InCuAl2O4 (P-6m2)

InCuAl2O4 was built from InCuGa2O4 (P-6m2; itself made from CuGaO2 by substitution) by replacing Ga by Al.

How was it computed?
PBE: plane-wave DFT, gave the structure
MACE-MPA-0: machine-learned potential, relaxed for itself
r2SCAN: meta-GGA DFT, relaxed for itself

Computing times, on virtual CPUs of a shared Intel Xeon (Granite Rapids) server
Method | k-points | One run
PBE | 10×10×2 | 18 s on 1 CPU
r2SCAN | 10×10×2 | 18 s on 1 CPU
MACE-MPA-0 | n/a | under 1 s on 1 CPU
One run is the wall time to compute the 8-atom cell from scratch, at fixed geometry with those k-points, plus any analysis of its bands, orbitals and charges, which differs between methods.

Where are the atoms?
The crystal is hexagonal (P-6m2). Its primitive cell in POSCAR format:
InCuAl2O4
1.0
2.9112 0 0
-1.4556 2.5212 0
0 0 12.2062
O Cu Al In
4 1 2 1
Direct
0.3333 0.6667 0.1878
0.6667 0.3333 0.6538
0.3333 0.6667 0.8122
0.6667 0.3333 0.3462
0.6667 0.3333 0.5
0 0 0.7326
0 0 0.2674
0.3333 0.6667 0

Al has 6 O at 1.94 Å.

What is known of its stability?
At 0 K, PBE finds no imaginary vibration at the zone centre.

What does the calculation predict?
Property | PBE | MACE-MPA-0 | r2SCAN
Formation energy (eV/atom) | −2.078 | −2.210 | −2.339
Volume per atom (Å³) | 11.20 | 11.44 | 10.82
Bulk modulus (GPa) | 154 | 144 | 176
Shear modulus (GPa) | 83 | 76 | 94
Debye temperature from elasticity (K) | 577 | 553 | 609
Highest TO phonon at Γ (cm⁻¹) | 758 | 723 | 822

It has no band gap in PBE.